Relaxed structures: Al6Ge5

In Al6Ge5, one Ge atom in 20 (4-fold site) was replaced by Mg, Br or Pd. All runs used one cell of 44 atoms, in which the atoms and the lattice relaxed.

Mg substituting for Ge (4-fold site) in Al6Ge5 (R-3c), 1 in 20, relaxed in r2SCAN:
{"group": "R3", "cell": {"a": 11.553, "c": 23.187}, "sites": [["Al", "9b", 0.0573, 0.234, 0.2967], ["Al", "9b", 0.0673, 0.5911, 0.7086], ["Al", "9b", 0.0738, 0.2386, 0.7968], ["Al", "9b", 0.0801, 0.8387, 0.5464], ["Al", "9b", 0.1743, 0.7417, 0.8678], ["Al", "9b", 0.177, 0.4289, 0.1265], ["Al", "9b", 0.1807, 0.7554, 0.37], ["Al", "9b", 0.1951, 0.4332, 0.6301], ["Ge", "3a", 0, 0, 0.1725], ["Ge", "3a", 0, 0, 0.3201], ["Ge", "3a", 0, 0, 0.429], ["Ge", "3a", 0, 0, 0.5697], ["Ge", "3a", 0, 0, 0.6784], ["Ge", "3a", 0, 0, 0.8185], ["Ge", "3a", 0, 0, 0.9272], ["Ge", "9b", 0.0023, 0.689, 0.2873], ["Ge", "9b", 0.0094, 0.3355, 0.2104], ["Ge", "9b", 0.023, 0.3457, 0.7112], ["Ge", "9b", 0.0271, 0.6885, 0.4582], ["Mg", "3a", 0, 0, 0.0547]]}

Mg substituting for Ge (4-fold site) in Al6Ge5 (R-3c), 1 in 20, relaxed in PBEsol:
{"group": "R3", "cell": {"a": 11.504, "c": 23.179}, "sites": [["Al", "9b", 0.0516, 0.2318, 0.2974], ["Al", "9b", 0.0679, 0.5926, 0.709], ["Al", "9b", 0.0744, 0.239, 0.7964], ["Al", "9b", 0.0787, 0.838, 0.5466], ["Al", "9b", 0.1714, 0.738, 0.8674], ["Al", "9b", 0.1751, 0.4284, 0.1272], ["Al", "9b", 0.1819, 0.757, 0.3698], ["Al", "9b", 0.1938, 0.4326, 0.6286], ["Ge", "3a", 0, 0, 0.1721], ["Ge", "3a", 0, 0, 0.3212], ["Ge", "3a", 0, 0, 0.43], ["Ge", "3a", 0, 0, 0.5696], ["Ge", "3a", 0, 0, 0.6785], ["Ge", "3a", 0, 0, 0.8167], ["Ge", "3a", 0, 0, 0.9255], ["Ge", "9b", 0.0029, 0.6911, 0.2877], ["Ge", "9b", 0.0076, 0.3341, 0.2107], ["Ge", "9b", 0.0268, 0.3482, 0.7116], ["Ge", "9b", 0.0299, 0.6918, 0.4581], ["Mg", "3a", 0, 0, 0.0549]]}

Mg substituting for Ge (4-fold site) in Al6Ge5 (R-3c), 1 in 20, relaxed in HSE06:
{"group": "R3", "cell": {"a": 11.591, "c": 23.112}, "sites": [["Al", "9b", 0.0641, 0.2374, 0.2959], ["Al", "9b", 0.0732, 0.8165, 0.0428], ["Al", "9b", 0.074, 0.237, 0.7954], ["Al", "9b", 0.082, 0.8405, 0.5463], ["Al", "9b", 0.1669, 0.7421, 0.8672], ["Al", "9b", 0.1736, 0.4263, 0.1241], ["Al", "9b", 0.1777, 0.7509, 0.369], ["Al", "9b", 0.189, 0.4335, 0.6283], ["Ge", "3a", 0, 0, 0.1932], ["Ge", "3a", 0, 0, 0.3157], ["Ge", "3a", 0, 0, 0.4314], ["Ge", "3a", 0, 0, 0.5674], ["Ge", "3a", 0, 0, 0.6773], ["Ge", "3a", 0, 0, 0.8193], ["Ge", "3a", 0, 0, 0.9278], ["Ge", "9b", 0.0108, 0.3334, 0.2093], ["Ge", "9b", 0.0188, 0.6702, 0.9547], ["Ge", "9b", 0.0215, 0.3418, 0.71], ["Ge", "9b", 0.0279, 0.6923, 0.4578], ["Mg", "3a", 0, 0, 0.0658]]}

Br substituting for Ge (4-fold site) in Al6Ge5 (R-3c), 1 in 20, relaxed in r2SCAN:
{"group": "R3", "cell": {"a": 11.515, "c": 23.435}, "sites": [["Al", "9b", 0.0698, 0.2388, 0.2953], ["Al", "9b", 0.0762, 0.8371, 0.5419], ["Al", "9b", 0.0774, 0.2371, 0.7948], ["Al", "9b", 0.0819, 0.8319, 0.0395], ["Al", "9b", 0.1643, 0.7432, 0.8713], ["Al", "9b", 0.1657, 0.426, 0.1223], ["Al", "9b", 0.1733, 0.7442, 0.3708], ["Al", "9b", 0.1758, 0.4264, 0.6224], ["Br", "3a", 0, 0, 0.0831], ["Ge", "3a", 0, 0, 0.2054], ["Ge", "3a", 0, 0, 0.3223], ["Ge", "3a", 0, 0, 0.4305], ["Ge", "3a", 0, 0, 0.5692], ["Ge", "3a", 0, 0, 0.6766], ["Ge", "3a", 0, 0, 0.8225], ["Ge", "3a", 0, 0, 0.9297], ["Ge", "9b", 0.0007, 0.3432, 0.8754], ["Ge", "9b", 0.003, 0.6567, 0.122], ["Ge", "9b", 0.0109, 0.6705, 0.956], ["Ge", "9b", 0.0191, 0.3346, 0.7086]]}

Br substituting for Ge (4-fold site) in Al6Ge5 (R-3c), 1 in 20, relaxed in PBEsol:
{"group": "R3", "cell": {"a": 11.463, "c": 23.398}, "sites": [["Al", "9b", 0.0686, 0.2374, 0.2957], ["Al", "9b", 0.075, 0.8363, 0.5408], ["Al", "9b", 0.0769, 0.2364, 0.7947], ["Al", "9b", 0.0807, 0.8367, 0.0384], ["Al", "9b", 0.1624, 0.7416, 0.8709], ["Al", "9b", 0.1629, 0.4242, 0.1214], ["Al", "9b", 0.1713, 0.742, 0.371], ["Al", "9b", 0.1732, 0.4247, 0.6216], ["Br", "3a", 0, 0, 0.0862], ["Ge", "3a", 0, 0, 0.2078], ["Ge", "3a", 0, 0, 0.325], ["Ge", "3a", 0, 0, 0.4335], ["Ge", "3a", 0, 0, 0.5694], ["Ge", "3a", 0, 0, 0.6772], ["Ge", "3a", 0, 0, 0.8233], ["Ge", "3a", 0, 0, 0.9312], ["Ge", "9b", 0.0007, 0.3543, 0.3751], ["Ge", "9b", 0.0017, 0.346, 0.8752], ["Ge", "9b", 0.0042, 0.658, 0.1211], ["Ge", "9b", 0.0112, 0.6717, 0.9562]]}

Br substituting for Ge (4-fold site) in Al6Ge5 (R-3c), 1 in 20, relaxed in HSE06:
{"group": "R3", "cell": {"a": 11.524, "c": 23.432}, "sites": [["Al", "9b", 0.0721, 0.2393, 0.2963], ["Al", "9b", 0.0763, 0.8378, 0.5427], ["Al", "9b", 0.0765, 0.2369, 0.7953], ["Al", "9b", 0.0808, 0.5821, 0.7079], ["Al", "9b", 0.1637, 0.7422, 0.8709], ["Al", "9b", 0.1651, 0.4273, 0.1218], ["Al", "9b", 0.1709, 0.7413, 0.3706], ["Al", "9b", 0.1721, 0.4267, 0.6207], ["Br", "3a", 0, 0, 0.0785], ["Ge", "3a", 0, 0, 0.2038], ["Ge", "3a", 0, 0, 0.3218], ["Ge", "3a", 0, 0, 0.4303], ["Ge", "3a", 0, 0, 0.57], ["Ge", "3a", 0, 0, 0.6772], ["Ge", "3a", 0, 0, 0.8222], ["Ge", "3a", 0, 0, 0.9289], ["Ge", "9b", 0.0005, 0.3548, 0.375], ["Ge", "9b", 0.0019, 0.3483, 0.8754], ["Ge", "9b", 0.0032, 0.6541, 0.1226], ["Ge", "9b", 0.0128, 0.6764, 0.9565]]}

Pd substituting for Ge (4-fold site) in Al6Ge5 (R-3c), 1 in 20, relaxed in r2SCAN:
{"group": "R3", "cell": {"a": 11.501, "c": 22.978}, "sites": [["Al", "9b", 0.0694, 0.2387, 0.2963], ["Al", "9b", 0.0734, 0.8308, 0.0475], ["Al", "9b", 0.0757, 0.8336, 0.5481], ["Al", "9b", 0.0757, 0.2403, 0.7977], ["Al", "9b", 0.1728, 0.7468, 0.3706], ["Al", "9b", 0.1764, 0.4302, 0.1248], ["Al", "9b", 0.1811, 0.7407, 0.8689], ["Al", "9b", 0.1832, 0.4319, 0.6282], ["Ge", "3a", 0, 0, 0.1547], ["Ge", "3a", 0, 0, 0.3171], ["Ge", "3a", 0, 0, 0.4263], ["Ge", "3a", 0, 0, 0.5701], ["Ge", "3a", 0, 0, 0.679], ["Ge", "3a", 0, 0, 0.8186], ["Ge", "3a", 0, 0, 0.9283], ["Ge", "9b", 0.0133, 0.337, 0.2105], ["Ge", "9b", 0.0173, 0.3378, 0.7112], ["Ge", "9b", 0.0216, 0.6842, 0.4591], ["Ge", "9b", 0.0251, 0.6817, 0.9574], ["Pd", "3a", 0, 0, 0.0448]]}

Pd substituting for Ge (4-fold site) in Al6Ge5 (R-3c), 1 in 20, relaxed in PBEsol:
{"group": "R3", "cell": {"a": 11.457, "c": 22.903}, "sites": [["Al", "9b", 0.0678, 0.2395, 0.2966], ["Al", "9b", 0.0712, 0.8306, 0.0498], ["Al", "9b", 0.0727, 0.8295, 0.5501], ["Al", "9b", 0.0754, 0.242, 0.7979], ["Al", "9b", 0.1725, 0.746, 0.3707], ["Al", "9b", 0.177, 0.432, 0.1258], ["Al", "9b", 0.1837, 0.7388, 0.8692], ["Al", "9b", 0.1857, 0.4351, 0.6287], ["Ge", "3a", 0, 0, 0.1498], ["Ge", "3a", 0, 0, 0.3143], ["Ge", "3a", 0, 0, 0.4245], ["Ge", "3a", 0, 0, 0.5674], ["Ge", "3a", 0, 0, 0.6774], ["Ge", "3a", 0, 0, 0.813], ["Ge", "3a", 0, 0, 0.9235], ["Ge", "9b", 0.0137, 0.3389, 0.2111], ["Ge", "9b", 0.0187, 0.3391, 0.7114], ["Ge", "9b", 0.0246, 0.686, 0.4601], ["Ge", "9b", 0.0311, 0.6859, 0.9585], ["Pd", "3a", 0, 0, 0.0401]]}

Pd substituting for Ge (4-fold site) in Al6Ge5 (R-3c), 1 in 20, relaxed in HSE06:
{"group": "R3", "cell": {"a": 11.501, "c": 23.007}, "sites": [["Al", "9b", 0.0695, 0.2387, 0.297], ["Al", "9b", 0.0724, 0.8311, 0.0484], ["Al", "9b", 0.0756, 0.8342, 0.5483], ["Al", "9b", 0.0764, 0.2399, 0.7981], ["Al", "9b", 0.1714, 0.745, 0.3701], ["Al", "9b", 0.175, 0.4305, 0.1242], ["Al", "9b", 0.1783, 0.7379, 0.8684], ["Al", "9b", 0.1794, 0.4303, 0.6265], ["Ge", "3a", 0, 0, 0.1552], ["Ge", "3a", 0, 0, 0.3171], ["Ge", "3a", 0, 0, 0.4262], ["Ge", "3a", 0, 0, 0.5702], ["Ge", "3a", 0, 0, 0.6792], ["Ge", "3a", 0, 0, 0.8196], ["Ge", "3a", 0, 0, 0.9295], ["Ge", "9b", 0.0151, 0.3351, 0.2102], ["Ge", "9b", 0.0202, 0.3376, 0.7114], ["Ge", "9b", 0.0235, 0.6872, 0.459], ["Ge", "9b", 0.0261, 0.6845, 0.9575], ["Pd", "3a", 0, 0, 0.0458]]}
